Relaxed structures: Pt4Bi7Sb

Shear strain was applied to Pt4Bi7Sb between [1-100] and [11-20]. The strain is the decrease of the right angle between them, in hundredths of a radian. Indices refer to the conventional cell of the ordered crystal (R3). On the cubic axes of the simpler crystal in which Sb and Bi aren't told apart, [11-20] is of the type <110> and [1-100] is of the type <211>. Only the atoms relaxed in the strained cells.

Pt4Bi7Sb (R3), +1.8% shear strain between [1-100] and [11-20], relaxed in PBE (VASP):
12
Lattice="2.7962 4.7936 3.9862 -5.5066 -0.0496 3.9862 2.7104 -4.7441 3.9862" pbc="T T T"
Sb -0.006 0.017 1.503
Pt 1.319 -2.305 1.981
Pt -2.677 -0.025 1.981
Pt 1.357 2.329 1.981
Bi 2.004 -1.218 4.48
Bi -2.097 -1.141 4.506
Bi 0.087 2.366 4.498
Pt 0 0 5.997
Bi -0.086 -2.388 7.472
Bi -2.025 1.229 7.49
Bi 2.116 1.153 7.463
Bi 0.007 -0.016 10.44

Pt4Bi7Sb (R3), +3.6% shear strain between [1-100] and [11-20], relaxed in PBE (VASP):
12
Lattice="2.8391 4.8184 3.9862 -5.5066 -0.0991 3.9862 2.6675 -4.7193 3.9862" pbc="T T T"
Sb -0.011 0.033 1.503
Pt 1.299 -2.294 1.982
Pt -2.677 -0.049 1.981
Pt 1.377 2.339 1.981
Bi -2.111 -1.155 4.518
Bi 1.993 -1.196 4.465
Bi 0.106 2.366 4.501
Pt 0 0.001 5.997
Bi -0.107 -2.387 7.469
Bi -2.014 1.207 7.506
Bi 2.131 1.171 7.45
Bi 0.014 -0.035 10.44

Pt4Bi7Sb (R3), +5.4% shear strain between [1-100] and [11-20], relaxed in PBE (VASP):
12
Lattice="2.8821 4.8432 3.9862 -5.5066 -0.1487 3.9862 2.6245 -4.6945 3.9862" pbc="T T T"
Sb -0.016 0.05 1.501
Pt 1.279 -2.282 1.983
Pt -2.676 -0.073 1.98
Pt 1.396 2.348 1.981
Bi -2.126 -1.17 4.53
Bi 1.982 -1.172 4.45
Bi 0.124 2.366 4.504
Pt 0.001 0.001 5.998
Bi 2.146 1.187 7.439
Bi -0.128 -2.388 7.466
Bi -2.002 1.185 7.521
Bi 0.021 -0.053 10.44
